Crystal record: Er2EuPt2 (P4/mbm)

The starting structure is that of Er3Pd2 (P4/mbm), with the Er on one of its sites replaced by Eu, and Pd replaced by Pt.

VASP relaxed the atoms and the lattice in PBE+U, with PBE PAW potentials (Eu, Er_3, Pt), a 520 eV cutoff, Gaussian smearing of 0.1 eV, U = 6 eV on Eu f and 3×3×7 k-points along the computed cell's own vectors. The spins are collinear and spin–orbit coupling is left out, so no moment has an orbital part. An atom's moment is the part within a sphere round it, so the atoms' moments needn't add up to the cell's. In a test, a search of spin orders like the one below ended with antiparallel spins for three in four known antiferromagnets, and with parallel ones for seven in eight ferromagnets.

Computing times, on virtual CPUs of a shared Intel Xeon server
Method | k-points | Work | Runs | Total CPU time
PBE+U (VASP) | 3×3×7 | 1 cell of 10 atoms, relaxed | 7 | 42 h
A total includes any relaxation, mostly from another method's geometry, and further runs for band edges, spin states, other properties or references, whose cells and meshes can differ.

The 4f electrons of Er are frozen in the core, as in Er³⁺, so no computed moment includes theirs. By Hund's rules the free ion has 9 μB, from spin and orbit together, and a crystal's field can lower that. The PBE+U formation energy is against the pure elements, each relaxed by the same method, and has no fitted corrections. In a test on known compounds, such values lay typically 0.05 eV per atom from measured enthalpies, and over 0.18 in one case of ten. It doesn't show whether the crystal is stable against other compounds.

Net spin moment of the 10-atom cell, without the 4f electrons of Er: PBE+U gives 14.92 μB
Formation energy: PBE+U gives −0.948 eV/atom
Volume: PBE+U gives 24.31 Å³ per atom

In PBE+U the state given has parallel spins, and no gap or one of under 0.1 eV. Its spins started with sizes of 7 μB on Eu. The crystal was first relaxed from a start with parallel spins, and two other patterns of signs were then tried at that geometry. The first state is the one given. The nearest other had antiparallel spins that cancel, and lay 10 meV per atom of Eu above it. An order that wasn't tried may lie lower. The relaxation kept the symmetry of the atoms and their starting spins. Any distortions of under 0.02 Å were then averaged out.

The crystal is tetragonal, P4/mbm (No. 127), with a = 8.042 Å, c = 3.759 Å. These and the sites are of the conventional cell, and the computed one has 10 atoms.

Element | Site | Position | Spin moment in PBE+U, without the 4f electrons of Er (μB)
Eu | 2a | 0, 0, 0 | 6.78
Er | 4h | 0.3488, 0.1512, 1/2 | 0.06
Pt | 4g | 0.1367, 0.3633, 0 | 0.01